Relaxed structures: C5H5ClIN

In C5H5ClIN, every N atom was replaced by P, As, Sb or Bi. Each began in the structure of C5H5ClIN, and the atoms and the lattice relaxed within its symmetry.

C5H5ClIN (P21/m), relaxed in r2SCAN+D3(BJ):
{"group": "P2_1/m", "cell": {"a": 6.866, "b": 6.398, "c": 8.486, "beta": 102.89}, "sites": [["C", "2e", 0.0262, 0.75, 0.4423], ["C", "2e", 0.0442, 0.75, 0.1661], ["C", "2e", 0.1418, 0.75, 0.3267], ["C", "2e", 0.1808, 0.25, 0.6034], ["C", "2e", 0.2699, 0.25, 0.7659], ["Cl", "2e", 0.1669, 0.75, 0.012], ["H", "2e", 0.1024, 0.75, 0.5688], ["H", "2e", 0.2308, 0.25, 0.9977], ["H", "2e", 0.2724, 0.25, 0.5147], ["H", "2e", 0.3029, 0.75, 0.361], ["H", "2e", 0.429, 0.25, 0.8151], ["I", "2e", 0.4673, 0.25, 0.2476], ["N", "2e", 0.1563, 0.25, 0.8755]]}

C5H5ClIN (P21/m), relaxed in r2SCAN+D3(BJ)-ATM:
{"group": "P2_1/m", "cell": {"a": 6.88, "b": 6.425, "c": 8.503, "beta": 102.92}, "sites": [["C", "2e", 0.0259, 0.75, 0.4418], ["C", "2e", 0.0436, 0.75, 0.166], ["C", "2e", 0.1411, 0.75, 0.3264], ["C", "2e", 0.1808, 0.25, 0.6038], ["C", "2e", 0.2699, 0.25, 0.766], ["Cl", "2e", 0.166, 0.75, 0.0122], ["H", "2e", 0.102, 0.75, 0.568], ["H", "2e", 0.2311, 0.25, 0.9974], ["H", "2e", 0.2722, 0.25, 0.5153], ["H", "2e", 0.3019, 0.75, 0.3605], ["H", "2e", 0.4287, 0.25, 0.8151], ["I", "2e", 0.4674, 0.25, 0.2472], ["N", "2e", 0.1566, 0.25, 0.8754]]}

C5H5ClIP (P21/m), unstable to distortion according to a learned potential, relaxed in rVV10:
{"group": "P2_1/m", "cell": {"a": 7.665, "b": 6.361, "c": 8.515, "beta": 98.98}, "sites": [["C", "2e", 0.072, 0.75, 0.4354], ["C", "2e", 0.1119, 0.25, 0.6085], ["C", "2e", 0.1334, 0.75, 0.1616], ["C", "2e", 0.1897, 0.75, 0.3253], ["C", "2e", 0.1952, 0.25, 0.766], ["Cl", "2e", 0.2935, 0.75, 0.0348], ["H", "2e", 0.1263, 0.75, 0.5617], ["H", "2e", 0.1938, 0.25, 0.5144], ["H", "2e", 0.2893, 0.25, 0.1601], ["H", "2e", 0.3315, 0.75, 0.3679], ["H", "2e", 0.3394, 0.25, 0.7909], ["I", "2e", 0.4685, 0.25, 0.3009], ["P", "2e", 0.0873, 0.25, 0.9315]]}

C5H5ClIP (P21/m), unstable to distortion according to a learned potential, relaxed in r2SCAN+D3(BJ)-ATM:
{"group": "P2_1/m", "cell": {"a": 7.833, "b": 6.489, "c": 8.461, "beta": 99.72}, "sites": [["C", "2e", 0.0729, 0.75, 0.4329], ["C", "2e", 0.1066, 0.25, 0.6111], ["C", "2e", 0.1291, 0.75, 0.1585], ["C", "2e", 0.1859, 0.75, 0.3228], ["C", "2e", 0.1894, 0.25, 0.7692], ["Cl", "2e", 0.283, 0.75, 0.0326], ["H", "2e", 0.1275, 0.75, 0.5595], ["H", "2e", 0.185, 0.25, 0.517], ["H", "2e", 0.2823, 0.25, 0.1559], ["H", "2e", 0.3244, 0.75, 0.3654], ["H", "2e", 0.33, 0.25, 0.7942], ["I", "2e", 0.4594, 0.25, 0.2963], ["P", "2e", 0.0864, 0.25, 0.9339]]}

C5H5ClIAs (P21/m), relaxed in rVV10:
{"group": "P2_1/m", "cell": {"a": 7.443, "b": 6.523, "c": 8.726, "beta": 96.23}, "sites": [["As", "2e", 0.1005, 0.25, 0.9255], ["C", "2e", 0.1842, 0.25, 0.1376], ["C", "2e", 0.3291, 0.25, 0.8542], ["C", "2e", 0.3647, 0.25, 0.198], ["C", "2e", 0.4901, 0.75, 0.8913], ["C", "2e", 0.4924, 0.25, 0.9474], ["Cl", "2e", 0.0216, 0.25, 0.2688], ["H", "2e", 0.1411, 0.75, 0.301], ["H", "2e", 0.33, 0.25, 0.7291], ["H", "2e", 0.354, 0.75, 0.8309], ["H", "2e", 0.3831, 0.75, 0.1084], ["H", "2e", 0.393, 0.25, 0.3234], ["I", "2e", 0.2976, 0.75, 0.451]]}

C5H5ClIAs (P21/m), relaxed in r2SCAN+D3(BJ)-ATM:
{"group": "P2_1/m", "cell": {"a": 7.462, "b": 6.626, "c": 8.925, "beta": 96.33}, "sites": [["As", "2e", 0.1074, 0.25, 0.9304], ["C", "2e", 0.1879, 0.25, 0.1351], ["C", "2e", 0.3323, 0.25, 0.8624], ["C", "2e", 0.3666, 0.25, 0.1955], ["C", "2e", 0.4887, 0.75, 0.8904], ["C", "2e", 0.4945, 0.25, 0.9529], ["Cl", "2e", 0.0261, 0.25, 0.261], ["H", "2e", 0.1412, 0.75, 0.2991], ["H", "2e", 0.3337, 0.25, 0.7409], ["H", "2e", 0.3542, 0.75, 0.8309], ["H", "2e", 0.3819, 0.75, 0.101], ["H", "2e", 0.3936, 0.25, 0.3174], ["I", "2e", 0.2926, 0.75, 0.4455]]}

C5H5ClISb (P21/m), relaxed in rVV10:
{"group": "P2_1/m", "cell": {"a": 7.486, "b": 6.545, "c": 8.987, "beta": 94.78}, "sites": [["C", "2e", 0.1964, 0.25, 0.1496], ["C", "2e", 0.3598, 0.25, 0.8586], ["C", "2e", 0.3762, 0.25, 0.2011], ["C", "2e", 0.4781, 0.75, 0.8878], ["C", "2e", 0.4866, 0.75, 0.0443], ["Cl", "2e", 0.0385, 0.25, 0.2837], ["H", "2e", 0.1453, 0.75, 0.3139], ["H", "2e", 0.3449, 0.75, 0.8284], ["H", "2e", 0.3575, 0.75, 0.0935], ["H", "2e", 0.3747, 0.25, 0.7387], ["H", "2e", 0.4061, 0.25, 0.3223], ["I", "2e", 0.3001, 0.75, 0.4562], ["Sb", "2e", 0.1001, 0.25, 0.924]]}

C5H5ClISb (P21/m), relaxed in r2SCAN+D3(BJ)-ATM:
{"group": "P2_1/m", "cell": {"a": 7.558, "b": 6.624, "c": 9.161, "beta": 94.61}, "sites": [["C", "2e", 0.1959, 0.25, 0.1478], ["C", "2e", 0.3567, 0.25, 0.8654], ["C", "2e", 0.3727, 0.25, 0.1987], ["C", "2e", 0.4836, 0.75, 0.8878], ["C", "2e", 0.4917, 0.75, 0.0404], ["Cl", "2e", 0.0404, 0.25, 0.2779], ["H", "2e", 0.1504, 0.75, 0.3138], ["H", "2e", 0.3527, 0.75, 0.8301], ["H", "2e", 0.3647, 0.75, 0.0887], ["H", "2e", 0.3719, 0.25, 0.7487], ["H", "2e", 0.4015, 0.25, 0.3167], ["I", "2e", 0.3002, 0.75, 0.4517], ["Sb", "2e", 0.1031, 0.25, 0.9294]]}
